Relaxed structures: Li

Biaxial strain was applied to pure Li in the (001) plane. Positive strain is tensile. The atoms and the rest of the lattice relaxed, so that the only stress is the imposed one.

Li (Im-3m), relaxed in rev-vdW-DF2 (VASP):
{"group": "Im-3m", "cell": {"a": 3.443}, "sites": [["Li", "2a", 0, 0, 0]]}

Li (Im-3m), -1.6% biaxial strain in the (001) plane, relaxed in PBEsol (our DFT code):
{"group": "I4/mmm", "cell": {"a": 3.379, "c": 3.543}, "sites": [["Li", "2a", 0, 0, 0]]}

Li (Im-3m), -1.6% biaxial strain in the (001) plane, relaxed in rev-vdW-DF2 (VASP):
{"group": "I4/mmm", "cell": {"a": 3.388, "c": 3.552}, "sites": [["Li", "2a", 0, 0, 0]]}

Li (Im-3m), -1.6% biaxial strain in the (001) plane, relaxed in r2SCAN (our DFT code):
{"group": "I4/mmm", "cell": {"a": 3.422, "c": 3.595}, "sites": [["Li", "2a", 0, 0, 0]]}

Li (Im-3m), -1.6% biaxial strain in the (001) plane, relaxed in LDA (SIESTA):
{"group": "I4/mmm", "cell": {"a": 3.295, "c": 3.472}, "sites": [["Li", "2a", 0, 0, 0]]}

Li (Im-3m), -0.8% biaxial strain in the (001) plane, relaxed in PBEsol (our DFT code):
{"group": "I4/mmm", "cell": {"a": 3.407, "c": 3.497}, "sites": [["Li", "2a", 0, 0, 0]]}

Li (Im-3m), -0.8% biaxial strain in the (001) plane, relaxed in rev-vdW-DF2 (VASP):
{"group": "I4/mmm", "cell": {"a": 3.415, "c": 3.506}, "sites": [["Li", "2a", 0, 0, 0]]}

Li (Im-3m), -0.8% biaxial strain in the (001) plane, relaxed in r2SCAN (our DFT code):
{"group": "I4/mmm", "cell": {"a": 3.449, "c": 3.543}, "sites": [["Li", "2a", 0, 0, 0]]}

Li (Im-3m), -0.8% biaxial strain in the (001) plane, relaxed in LDA (SIESTA):
{"group": "I4/mmm", "cell": {"a": 3.322, "c": 3.41}, "sites": [["Li", "2a", 0, 0, 0]]}

Li (Im-3m), +0.8% biaxial strain in the (001) plane, relaxed in PBEsol (our DFT code):
{"group": "I4/mmm", "cell": {"a": 3.462, "c": 3.368}, "sites": [["Li", "2a", 0, 0, 0]]}

Li (Im-3m), +0.8% biaxial strain in the (001) plane, relaxed in rev-vdW-DF2 (VASP):
{"group": "I4/mmm", "cell": {"a": 3.47, "c": 3.372}, "sites": [["Li", "2a", 0, 0, 0]]}

Li (Im-3m), +0.8% biaxial strain in the (001) plane, relaxed in r2SCAN (our DFT code):
{"group": "I4/mmm", "cell": {"a": 3.505, "c": 3.408}, "sites": [["Li", "2a", 0, 0, 0]]}

Li (Im-3m), +1.6% biaxial strain in the (001) plane, relaxed in PBEsol (our DFT code):
{"group": "I4/mmm", "cell": {"a": 3.489, "c": 3.311}, "sites": [["Li", "2a", 0, 0, 0]]}

Li (Im-3m), +1.6% biaxial strain in the (001) plane, relaxed in rev-vdW-DF2 (VASP):
{"group": "I4/mmm", "cell": {"a": 3.498, "c": 3.318}, "sites": [["Li", "2a", 0, 0, 0]]}

Li (Im-3m), +1.6% biaxial strain in the (001) plane, relaxed in r2SCAN (our DFT code):
{"group": "I4/mmm", "cell": {"a": 3.533, "c": 3.36}, "sites": [["Li", "2a", 0, 0, 0]]}

Li (Im-3m), +1.6% biaxial strain in the (001) plane, relaxed in LDA (SIESTA):
{"group": "I4/mmm", "cell": {"a": 3.402, "c": 3.252}, "sites": [["Li", "2a", 0, 0, 0]]}

Li (Im-3m), +1.6% biaxial strain in the (001) plane, other dimensions held, relaxed in PBEsol (our DFT code):
{"group": "I4/mmm", "cell": {"a": 3.489, "c": 3.434}, "sites": [["Li", "2a", 0, 0, 0]]}

Li (Im-3m), +1.6% biaxial strain in the (001) plane, other dimensions held, relaxed in rev-vdW-DF2 (VASP):
{"group": "I4/mmm", "cell": {"a": 3.498, "c": 3.443}, "sites": [["Li", "2a", 0, 0, 0]]}

Li (Im-3m), +1.6% biaxial strain in the (001) plane, other dimensions held, relaxed in r2SCAN (our DFT code):
{"group": "I4/mmm", "cell": {"a": 3.533, "c": 3.477}, "sites": [["Li", "2a", 0, 0, 0]]}

Li (Im-3m), +1.6% biaxial strain in the (001) plane, other dimensions held, relaxed in LDA (SIESTA):
{"group": "I4/mmm", "cell": {"a": 3.402, "c": 3.349}, "sites": [["Li", "2a", 0, 0, 0]]}
